Relaxed structures: MnFeAl2

One point defect at a time was put into MnFeAl2: Al vacancy (site 1 of 2); Fe-on-Mn antisite. The perfect cell has 36 atoms. Its lattice was held, and the atoms relaxed.

A neutral Al vacancy (site 1 of 2) in MnFeAl2 (I-4m2), 36-atom cell, spin-polarized, relaxed in r2SCAN:
{"group": "I-4m2", "cell": {"a": 10.981, "c": 7.945}, "sites": [["Al", "2c", 0, 0.5, 0.25], ["Al", "8g", 0.1691, 0.1691, 0], ["Al", "8h", 0.1651, 0.3349, 0.75], ["Al", "8i", 0, 0.1584, 0.2488], ["Al", "8i", 0, 0.3305, 0.4967], ["Fe", "2d", 0, 0.5, 0.75], ["Fe", "8h", 0.1694, 0.3306, 0.25], ["Fe", "8i", 0, 0.1743, 0.759], ["Mn", "2a", 0, 0, 0], ["Mn", "8g", 0.1581, 0.1581, 0.5], ["Mn", "8i", 0, 0.3353, 0.0044]]}

A neutral Al vacancy (site 1 of 2) in MnFeAl2 (I-4m2), 36-atom cell, spin-polarized, relaxed in PBEsol:
{"group": "I-4m2", "cell": {"a": 10.776, "c": 7.87}, "sites": [["Al", "2a", 0, 0, 0], ["Al", "8g", 0.1652, 0.1652, 0.5], ["Al", "8h", 0.167, 0.333, 0.75], ["Al", "8i", 0, 0.1678, 0.2466], ["Al", "8i", 0, 0.3446, 0.0075], ["Fe", "2b", 0, 0, 0.5], ["Fe", "8g", 0.1696, 0.1696, 0], ["Fe", "8i", 0, 0.3255, 0.5035], ["Mn", "2d", 0, 0.5, 0.75], ["Mn", "8h", 0.1638, 0.3362, 0.25], ["Mn", "8i", 0, 0.1668, 0.7565]]}

A neutral Fe-on-Mn antisite in MnFeAl2 (I-4m2), 36-atom cell, spin-polarized, relaxed in r2SCAN:
{"group": "I-4m2", "cell": {"a": 10.981, "c": 7.945}, "sites": [["Al", "2a", 0, 0, 0], ["Al", "2d", 0, 0.5, 0.75], ["Al", "8g", 0.1644, 0.1644, 0.5], ["Al", "8h", 0.1667, 0.3333, 0.25], ["Al", "8i", 0, 0.1655, 0.7492], ["Al", "8i", 0, 0.3334, 0.9993], ["Fe", "2b", 0, 0, 0.5], ["Fe", "2c", 0, 0.5, 0.25], ["Fe", "8h", 0.1667, 0.3333, 0.75], ["Fe", "8i", 0, 0.168, 0.2477], ["Mn", "8g", 0.1671, 0.1671, 0], ["Mn", "8i", 0, 0.333, 0.5006]]}

A neutral Fe-on-Mn antisite in MnFeAl2 (I-4m2), 36-atom cell, spin-polarized, relaxed in PBEsol:
{"group": "I-4m2", "cell": {"a": 10.776, "c": 7.87}, "sites": [["Al", "2b", 0, 0, 0.5], ["Al", "2c", 0, 0.5, 0.25], ["Al", "8g", 0.1655, 0.1655, 0], ["Al", "8h", 0.1667, 0.3333, 0.75], ["Al", "8i", 0, 0.1665, 0.2498], ["Al", "8i", 0, 0.3334, 0.4998], ["Fe", "2a", 0, 0, 0], ["Fe", "2d", 0, 0.5, 0.75], ["Fe", "8h", 0.1668, 0.3332, 0.25], ["Fe", "8i", 0, 0.1667, 0.7496], ["Mn", "8g", 0.1667, 0.1667, 0.5], ["Mn", "8i", 0, 0.3334, 0]]}
